Cd2ZnSeTe2 (Cm)

The starting structure is that of CdTe (F-43m), with 1/3 of the Cd replaced by Zn and 1/3 of the Te replaced by Se in one ordered arrangement.

How was it computed?
We optimised the atoms and lattice with plane-wave r2SCAN in our DFT code, keeping the symmetry. We then ran the hybrid HSE06 (VASP) on the result.

Computing times, on virtual CPUs of a shared AMD EPYC server
Method | k-points | One run
r2SCAN (our DFT code) | 6×4×6 | not given
GLLB-SC (GPAW) | 6×4×6 | 72 s on 2 CPUs
TASK (GPAW) | 6×4×6 | 5.3 min on 2 CPUs
HSE06 (VASP) | 3×3×3 | not given
HSE12s (VASP) | 3×3×3 | not given
One run is the wall time to compute the 6-atom cell from scratch, at fixed geometry with those k-points, plus any analysis of its bands, orbitals and charges, which differs between methods.

Spin-orbit coupling is left out of the properties listed below, though the crystal holds Te. For the thermal conductivity, force constants were fitted to randomly displaced supercells, with k-meshes of their own, for the phonons' Boltzmann equation with three-phonon, four-phonon and isotope scattering. The crystal is perfect, ordered and at its 0 K volume, and conduction and scattering by electrons are left out. With r2SCAN or PBEsol, half of about 90 measured crystals came within a fifth and nine in ten within a factor of 2, not counting the softest and most anharmonic, for which no value is given. A random alloy can conduct several times less than an ordered one, and tens of times less if its masses differ widely. A learned potential lacks long-range dipole forces, and is typically 10 to 25% from DFT.

What does the calculation predict?
Property | r2SCAN | HSE06
Band gap (eV) | 1.15 | 1.57
Formation energy (eV/atom) | −0.629 | n/a
Volume per atom (Å³) | 30.71 | n/a
Mean lattice thermal conductivity at 300 K (W/(m K)) | 4.93 | n/a

In r2SCAN the gap is direct; the valence edge is mainly Te p; the conduction edge is mainly Cd s and Te s. LDA+U in the program VASP disagrees on the band gap, giving 0.49 eV. Local-orbital rev-vdW-DF2 in the program CP2K disagrees on the band gap, giving 0.50 eV.

What is known of its stability?
At 0 K, r2SCAN finds no imaginary vibration at the zone centre.

Where are the atoms?
The crystal is monoclinic (Cm). Its primitive cell in JSON:
{"lattice_angstrom": [[0.0, 4.4261, 0.0], [-2.6596, 0.0, 5.6909], [4.6548, -2.2131, 5.6911]], "species": ["Zn", "Se", "Cd", "Cd", "Te", "Te"], "fractional": [[0.3416, 0.6481, 0.6832], [0.4923, 0.2686, 0.9845], [0.9963, 0.024, 0.9926], [0.6611, 0.3279, 0.3222], [0.8357, 0.89, 0.6714], [0.173, 0.5914, 0.346]]}